Relaxed structures: YSc6AlN8

One point defect at a time was put into YSc6AlN8: N vacancy (next to 1 Al, 4 Sc and 1 Y); N vacancy (next to 5 Sc and 1 Y). The perfect cell has 32 atoms. Its lattice was held, and the atoms relaxed.

A neutral N vacancy (next to 1 Al, 4 Sc and 1 Y) in YSc6AlN8 (C2/m), 32-atom cell, relaxed in PBE (VASP):
31
Lattice="5.0601 -2.283 0.0365 1.0249 2.283 8.0577 -5.0601 -6.8491 -0.0365" pbc="T T T"
Al -5.028 -6.819 -0.006
Al -0.007 -4.558 0.098
N -3.104 -6.848 0.937
Sc -3.051 -4.559 0.945
N 1.953 -4.569 0.956
Sc 2.022 -2.29 0.962
Sc -0.984 -6.842 1.945
N -0.954 -4.567 1.858
N 4.106 -2.286 1.888
Sc -0.973 -2.288 1.953
N 0.958 -6.846 2.981
Sc 1.015 -4.561 3.001
N 0.962 -2.284 2.985
Sc 1.028 -0.005 2.981
Y -2.023 -4.57 3.991
N -2.006 -2.278 4.024
Y 3.067 -2.277 3.969
N 3.04 -0.005 4.061
Sc -0.067 -2.274 5.048
Sc -0.016 -6.858 5.063
N 0.078 -4.552 5.081
N 0.064 -0.016 5.088
Sc 1.998 -4.655 6.123
Sc 2.025 0.091 6.115
N -3.091 -4.567 6.166
Sc -0.967 -4.558 7.077
N -0.961 -2.276 7.054
Sc 4.152 -2.29 7.142
N 4.083 -0.009 7.093
N 1.026 -4.576 8.052
N 1.026 -0.028 8.051

A neutral N vacancy (next to 5 Sc and 1 Y) in YSc6AlN8 (C2/m), 32-atom cell, relaxed in PBE (VASP):
31
Lattice="5.0601 -2.283 0.0365 1.0249 2.283 8.0577 -5.0601 -6.8491 -0.0365" pbc="T T T"
N -3.081 -6.853 0.948
Sc -3.049 -4.564 0.948
N 1.985 -4.563 0.99
Sc 2.024 -2.287 0.994
N -0.944 -4.56 1.849
Sc -0.975 -6.847 1.939
N 4.113 -2.288 1.889
Sc -0.985 -2.283 1.971
Sc 1.032 0.004 2.88
N 0.95 -6.858 2.99
Sc 1.007 -4.567 2.959
N 0.982 -2.275 2.995
Y -2.046 -4.573 4.003
N -1.985 -2.279 4.023
Y 3.011 -2.275 4.042
N 3.037 -0.003 4.07
Sc 0.017 -6.749 5.068
N 0.066 -4.566 5.073
Sc 0.002 -2.382 5.076
Sc 2.036 -4.563 6.128
Sc 2.095 -0.003 6.148
N -3.109 -4.577 6.167
N 1.97 -2.27 6.196
Sc -0.981 -4.561 7.096
N -0.944 -2.27 7.065
N 4.092 -0.013 7.091
Sc 4.03 -2.292 7.191
Al 0.991 -2.265 8.045
N 1.013 0.009 8.04
Al 1.009 2.242 8.032
N 1.022 -4.557 8.055
